Relaxed structures: Ta2NbGe6

In Ta2NbGe6, one Ta atom in 8 was replaced by Ti, V or W. All runs used one cell of 36 atoms, in which the atoms and the lattice relaxed.

Ti substituting for Ta in Ta2NbGe6 (C222), 1 in 8, relaxed in PBE:
36
Lattice="-5.0022 0.0024 -6.8112 5.0022 -0.0024 -6.8112 5.0064 -8.6612 0" pbc="T T T"
Ta 3.753 -6.498 -12.492
Ta 1.251 -2.168 -12.498
Ge 5.018 -7.214 -10.203
Ge 2.501 -5.751 -10.22
Ge 2.5 -2.909 -10.216
Ge 0.002 -1.427 -10.218
Ge 3.787 -7.947 -7.951
Ge 3.74 -5.042 -7.95
Ta 1.254 -6.495 -7.94
Ti 6.256 -6.497 -7.94
Ge 1.269 -3.624 -7.948
Ta -1.249 -2.164 -7.938
Ta 3.753 -2.167 -7.937
Ge 1.23 -0.692 -7.948
Ge 1.234 -7.954 -5.672
Ge 6.253 -7.932 -5.688
Ta 3.756 -6.494 -5.681
Ge 6.259 -5.062 -5.688
Ge 1.273 -5.036 -5.672
Ge -1.264 -3.622 -5.672
Ge 3.735 -3.625 -5.672
Ta 1.252 -2.162 -5.686
Ge -1.235 -0.707 -5.672
Ge 3.77 -0.708 -5.672
Ge 5.008 -7.241 -3.408
Ge 2.492 -5.777 -3.392
Nb 0.003 -4.33 -3.406
Nb 5.005 -4.331 -3.406
Ge 2.501 -2.904 -3.407
Ge 0.004 -1.421 -3.404
Nb -2.502 0.002 -3.406
Nb 2.501 -0.002 -3.406
Ge 3.769 -7.95 -1.139
Ge 3.722 -5.044 -1.14
Ge 1.273 -3.639 -1.137
Ge 1.234 -0.706 -1.137

V substituting for Ta in Ta2NbGe6 (C222), 1 in 8, relaxed in PBE:
36
Lattice="-4.9953 0.0043 -6.7957 4.9953 -0.0043 -6.7957 5.0027 -8.6481 0" pbc="T T T"
Ta 3.767 -6.485 -12.451
Ta 1.248 -2.174 -12.471
Nb 2.509 -8.634 -10.198
Ge 2.502 -5.741 -10.194
Ge 2.497 -2.909 -10.193
Ge 0.001 -1.42 -10.198
Ge 5.031 -7.207 -10.15
Ge 3.79 -7.929 -7.926
Ge 8.741 -7.928 -7.931
Ta 1.254 -6.484 -7.922
V 6.25 -6.488 -7.919
Ge 3.758 -5.048 -7.931
Ge 1.265 -3.619 -7.931
Ta -1.247 -2.16 -7.923
Ta 3.748 -2.164 -7.917
Ge 1.232 -0.681 -7.936
Ge 1.231 -7.939 -5.658
Ge 6.237 -7.908 -5.701
Ta 3.737 -6.487 -5.655
Ge 6.262 -5.069 -5.701
Ge 1.278 -5.028 -5.658
Ge -1.266 -3.615 -5.661
Ge 3.735 -3.627 -5.662
Ta 1.254 -2.15 -5.676
Ge -1.228 -0.705 -5.661
Ge 3.762 -0.702 -5.662
Ge 5.002 -7.231 -3.398
Ge 2.473 -5.765 -3.354
Nb 0.001 -4.315 -3.405
Nb 4.995 -4.338 -3.402
Ge 2.501 -2.904 -3.402
Ge 0.005 -1.415 -3.397
Nb -2.495 -0.005 -3.405
Ge 3.714 -5.043 -1.131
Ge 1.27 -3.643 -1.14
Ge 1.236 -0.705 -1.135

W substituting for Ta in Ta2NbGe6 (C222), 1 in 8, relaxed in PBE:
36
Lattice="-4.9998 0.0038 -6.7977 4.9998 -0.0038 -6.7977 5.0064 -8.6578 0" pbc="T T T"
Ta 3.776 -6.488 -12.458
Ta 1.249 -2.175 -12.474
Nb 2.513 -8.642 -10.199
Ge 5.022 -7.239 -10.175
Ge 2.507 -5.752 -10.194
Ge 2.503 -2.908 -10.195
Ge 0 -1.424 -10.202
Ge 3.776 -7.946 -7.926
Ge 8.753 -7.942 -7.932
Ta 1.255 -6.491 -7.925
W 6.255 -6.495 -7.919
Ge 3.756 -5.048 -7.932
Ge 1.265 -3.621 -7.934
Ta -1.248 -2.163 -7.926
Ta 3.752 -2.166 -7.918
Ge 1.237 -0.701 -7.941
Ge 1.237 -7.947 -5.663
Ge 6.229 -7.942 -5.679
Ta 3.733 -6.499 -5.66
Ge 1.272 -5.036 -5.663
Ge 6.28 -5.048 -5.679
Ge -1.267 -3.617 -5.662
Ge 3.739 -3.63 -5.664
Ta 1.254 -2.153 -5.676
Ge -1.23 -0.708 -5.662
Ge 3.764 -0.703 -5.664
Ge 5.003 -7.234 -3.396
Ge 2.488 -5.748 -3.377
Nb 0 -4.316 -3.408
Nb 4.997 -4.345 -3.402
Ge 2.503 -2.905 -3.404
Ge 0 -1.421 -3.398
Nb -2.497 -0.009 -3.408
Ge 3.734 -5.04 -1.128
Ge 1.266 -3.628 -1.144
Ge 1.239 -0.708 -1.136
